Relaxed structures: TaMoCN

The amount of B in TaMoCN was varied, by putting it in place of one C atom (site 2 of 2) in cells of 32 and 16 atoms. In each cell the atoms and the lattice relaxed.

B substituting for C (site 2 of 2) in TaMoCN (P3m1), 12.5% B, relaxed in r2SCAN (VASP):
{"group": "P3m1", "cell": {"a": 5.878, "c": 11.513}, "sites": [["B", "1a", 0, 0, 0.8663], ["C", "1c", "2/3", "1/3", 0.3813], ["C", "3d", 0.1666, 0.3333, 0.3808], ["C", "3d", 0.5005, 0.0011, 0.8657], ["Mo", "1b", "1/3", "2/3", 0.5004], ["Mo", "1b", "1/3", "2/3", 0.7481], ["Mo", "3d", 0.3324, 0.1662, 0.5002], ["Mo", "3d", 0.3361, 0.1681, 0.7471], ["N", "1a", 0, 0, 0.6303], ["N", "1c", "2/3", "1/3", 0.1261], ["N", "3d", 0.0022, 0.5011, 0.6283], ["N", "3d", 0.1668, 0.3336, 0.1244], ["Ta", "1b", "1/3", "2/3", 0.2532], ["Ta", "1b", "1/3", "2/3", 0.9967], ["Ta", "3d", 0.3332, 0.1666, 0.2537], ["Ta", "3d", 0.3367, 0.1683, 0.999]]}

B substituting for C (site 2 of 2) in TaMoCN (P3m1), 12.5% B, relaxed in PBEsol (VASP):
{"group": "P3m1", "cell": {"a": 5.837, "c": 11.463}, "sites": [["B", "1a", 0, 0, 0.8658], ["C", "1c", "2/3", "1/3", 0.3814], ["C", "3d", 0.1666, 0.3332, 0.3811], ["C", "3d", 0.5005, 0.001, 0.8653], ["Mo", "1b", "1/3", "2/3", 0.5008], ["Mo", "1b", "1/3", "2/3", 0.7476], ["Mo", "3d", 0.3331, 0.1666, 0.5007], ["Mo", "3d", 0.3364, 0.1682, 0.7464], ["N", "1a", 0, 0, 0.6302], ["N", "1c", "2/3", "1/3", 0.1268], ["N", "3d", 0.0022, 0.5011, 0.6283], ["N", "3d", 0.1668, 0.3336, 0.1252], ["Ta", "1b", "1/3", "2/3", 0.2528], ["Ta", "1b", "1/3", "2/3", 0.9967], ["Ta", "3d", 0.3331, 0.1666, 0.2533], ["Ta", "3d", 0.3367, 0.1684, 0.999]]}

B substituting for C (site 2 of 2) in TaMoCN (P3m1), 25% B, relaxed in r2SCAN (VASP):
16
Lattice="1.472 -2.5495 0 -2.9439 0 0 0 0 -23.1067" pbc="T T T"
Ta 0 0 -23.067
C -1.472 -0.85 -21.559
Mo 0 0 -20.206
N -1.472 -0.85 -18.85
Mo 0 0 -17.362
C 0 -1.7 -15.99
Ta 0 0 -14.53
N 0 -1.7 -13.036
Ta 0 0 -11.606
B -1.472 -0.85 -10.013
Mo 0 0 -8.572
N -1.472 -0.85 -7.201
Mo 0 0 -5.737
C 0 -1.7 -4.363
Ta 0 0 -2.899
N 0 -1.7 -1.415

B substituting for C (site 2 of 2) in TaMoCN (P3m1), 25% B, relaxed in PBEsol (VASP):
16
Lattice="1.4597 -2.5283 0 -2.9194 0 0 0 0 -23.0668" pbc="T T T"
Ta 0 0 -23.023
C -1.46 -0.843 -21.516
Mo 0 0 -20.167
N -1.46 -0.843 -18.82
Mo 0 0 -17.347
C 0 -1.686 -15.977
Ta 0 0 -14.515
N 0 -1.686 -13.038
Ta 0 0 -11.606
B -1.46 -0.843 -9.991
Mo 0 0 -8.526
N -1.46 -0.843 -7.188
Mo 0 0 -5.714
C 0 -1.686 -4.348
Ta 0 0 -2.878
N 0 -1.686 -1.414
